NbSeTe (P1)

This crystal was built from WSeTe (C2/m) by rearranging the Se and Te atoms into a pattern of space group P1, then replacing W by Nb.

Method
We optimised the atoms and lattice with plane-wave rev-vdW-DF2 in VASP.

Computing times, on virtual CPUs of a shared Intel Xeon server
Method | k-points | One run
rev-vdW-DF2 (VASP) | 6×6×5 | 5 min on 16 CPUs
r2SCAN+D3(BJ) (VASP) | 6×6×5 | 6.1 min on 12 CPUs
HSE06+D3(BJ) (VASP) | 3×3×3 | 23 min on 16 CPUs
One run is the wall time to compute the 12-atom cell from scratch, at fixed geometry with those k-points, plus any analysis of its bands, orbitals and charges, which differs between methods.

The density of states is a broadened average over interpolated bands, and can be 20% or more from the value at the Fermi level itself.

Structure
The crystal is triclinic (P1). Its primitive cell in fractional coordinates:
a, b, c = 7.116, 7.113, 7.448 Å; α, β, γ = 102.87°, 75.96°, 60°
Se 0.7943 0.035 0.7418
Se 0.2138 0.9573 0.2432
Se 0.2133 0.4584 0.2428
Se 0.7042 0.4641 0.2499
Te 0.28 0.0505 0.7799
Te 0.7236 0.947 0.2101
Te 0.2839 0.5483 0.7779
Te 0.7714 0.5545 0.7857
Nb 0.7666 0.2408 0.4893
Nb 0.241 0.2532 0.4946
Nb 0.7634 0.7403 0.4911
Nb 0.2446 0.7506 0.4937

Properties
Method | Formation energy (eV/atom) | Volume per atom (Å³) | Density of states within 0.4 eV of E_F (states/eV per atom)
rev-vdW-DF2 | −0.631 | 24.08 | 0.60

It has no band gap in rev-vdW-DF2, and the states at the Fermi level are mainly Nb d.

Experiment
A sample of this composition has been made, with a cell that fits P-3m1 (Yan et al., 2019).